CdZnPBr (Cm)

This crystal was built from MnZnPBr (R3m; itself made from MnSe by substitution) by replacing Mn by Fe, then replacing Fe by Cd.

Method
We optimised the atoms and lattice with plane-wave PBE in VASP, keeping the symmetry. We then ran r2SCAN (VASP) on the result.

Computing times, on virtual CPUs of a shared server
Method | k-points | One run
PBE (VASP) | 12×7×7 | 2.2 min on 8 CPUs
r2SCAN (VASP) | 12×7×7 | 12 min on 16 CPUs
One run is the wall time to compute the 8-atom cell from scratch, at fixed geometry with those k-points, plus any analysis of its bands, orbitals and charges, which differs between methods.

The density of states is a broadened average over interpolated bands, and can be 20% or more from the value at the Fermi level itself. The formation energy's elemental references include the Br2 molecule and orthorhombic P.

Structure
data_CdZnPBr
_symmetry_space_group_name_H-M 'Cm'
_symmetry_Int_Tables_number 8
_cell_length_a 6.899
_cell_length_b 3.989
_cell_length_c 7.735
_cell_angle_alpha 90
_cell_angle_beta 108.98
_cell_angle_gamma 90
loop_
_atom_site_label
_atom_site_fract_x
_atom_site_fract_y
_atom_site_fract_z
P1 0.2294 0 0.7112
Cd1 0.9889 0 0.9549
Zn1 0.5405 0 0.6488
Br1 0.7411 0 0.1851

Properties
Band gap (eV): PBE gives 0.00, r2SCAN gives 0.30
Formation energy (eV/atom): PBE gives −0.336
Volume per atom (Å³): PBE gives 25.16
Density of states within 0.4 eV of E_F (states/eV per atom): PBE gives 0.07

It has no band gap in PBE. PBE in the program GPAW has no result, as its relaxation didn't settle in 14 steps. Local-orbital PBE in the program SIESTA has no result, as its relaxation didn't settle in 14 steps.